Hf5MoCu2 (I4/mmm)

Hf5MoCu2 was built from Ti5MoCu2 (I4/mmm) by replacing Ti by Hf.

How was it computed?
Structure relaxed by r2SCAN in the program VASP. Relaxed separately: PBEsol (VASP) and the machine-learned potential MACE-MPA-0.

Computing times, on virtual CPUs of a shared Intel Xeon server
Method | k-points | One run
r2SCAN (VASP) | 8×8×8 | not given
r2SCAN (GPAW) | 8×8×8 | 12 min on 8 CPUs
PBEsol (VASP) | 8×8×8 | not given
OFR2 (VASP) | 8×8×8 | not given
MACE-MPA-0 | n/a | under 1 s on 1 CPU
One run is the wall time to compute the 8-atom cell from scratch, at fixed geometry with those k-points, plus any analysis of its bands, orbitals and charges, which differs between methods.

The density of states is a broadened average over interpolated bands, and can be 20% or more from the value at the Fermi level itself.

Where are the atoms?
The crystal is tetragonal (I4/mmm). Its primitive cell in extended XYZ format, in Å:
8
Lattice="0 -4.5556 0 -4.5556 0 0 2.2778 -2.2778 -7.1124" pbc="T T T"
Hf 0 0 0
Hf -2.278 -4.556 -5.222
Hf 0 -2.278 -1.891
Hf 0 -2.278 -5.222
Hf -2.278 -4.556 -1.891
Cu -2.278 -2.278 -3.601
Cu 0 -4.556 -3.512
Mo -2.278 -2.278 0

What does the calculation predict?
Property | Method and value
Formation energy (eV/atom) | r2SCAN gives −0.011, PBEsol gives −0.020, MACE-MPA-0 gives −0.041
Volume per atom (Å³) | r2SCAN gives 18.45, PBEsol gives 17.89, MACE-MPA-0 gives 18.89
Bulk modulus (GPa) | MACE-MPA-0 gives 127
Density of states at E_F (states/eV per atom) | r2SCAN gives 0.98, PBEsol gives 1.07

It has no band gap in r2SCAN.

What is known of its stability?
At 0 K, MACE-MPA-0 finds it unstable, with imaginary vibration in a supercell of 64 atoms (down to 31i cm⁻¹).